Na4CuCl5 (R3m)

This crystal was derived from Li4CuCl5 (R3m) by replacing Li by Na.

How was it computed?
We optimised the atoms and lattice with plane-wave HSE06 in VASP, keeping the symmetry. For comparison we relaxed it with r2SCAN (VASP) and the machine-learned potential MACE-MPA-0.

Computing times, on virtual CPUs of a shared Intel Xeon server
Method | k-points | One run
HSE06 (VASP) | 4×4×4 | 19 min on 16 CPUs
r2SCAN (VASP) | 7×7×7 | 3.7 min on 12 CPUs
MACE-MPA-0 | n/a | under 1 s on 1 CPU
One run is the wall time to compute the 10-atom cell from scratch, at fixed geometry with those k-points, plus any analysis of its bands, orbitals and charges, which differs between methods. Semilocal runs correct the energies, forces and stresses of HSE06 (VASP) for a coarse k-mesh, and a single run's time leaves them out.

A machine-learned potential finds that this structure, once disturbed, distorts and gains at least 21 meV per atom. The HSE06 k-mesh is coarse, which can put its gap about 0.05 eV off.

What does the calculation predict?
Property | HSE06 | r2SCAN | MACE-MPA-0
Band gap (eV) | 3.12 | 1.59 | n/a
Formation energy (eV/atom) | −1.583 | −1.666 | −1.553
Volume per atom (Å³) | 27.59 | 26.58 | 28.29
Harmonic-mean electron mass (m_e) | n/a | 0.512 | n/a
Harmonic-mean hole mass (m_e) | n/a | 1.96 | n/a

In HSE06 the gap is direct; the valence edge is mainly Cu d; the conduction edge is mainly Cu s and Cl s.

What is known of its stability?
At 0 K, MACE-MPA-0 finds it unstable, with imaginary vibration at the zone centre (down to 76i cm⁻¹).

Where are the atoms?
data_Na4CuCl5
_symmetry_space_group_name_H-M 'R3m'
_symmetry_Int_Tables_number 160
_cell_length_a 4.233
_cell_length_b 4.233
_cell_length_c 53.339
_cell_angle_alpha 90
_cell_angle_beta 90
_cell_angle_gamma 120
loop_
_atom_site_label
_atom_site_fract_x
_atom_site_fract_y
_atom_site_fract_z
Na1 0 0 0.0019
Na2 0 0 0.1956
Na3 0 0 0.405
Na4 0 0 0.5988
Cl1 0 0 0.0522
Cl2 0 0 0.2459
Cl3 0 0 0.4554
Cl4 0 0 0.649
Cl5 0 0 0.8439
Cu1 0 0 0.8003

Na has 4 Cl at 2.63 to 2.69 Å; Cu has 4 Cl at 2.33 to 2.52 Å.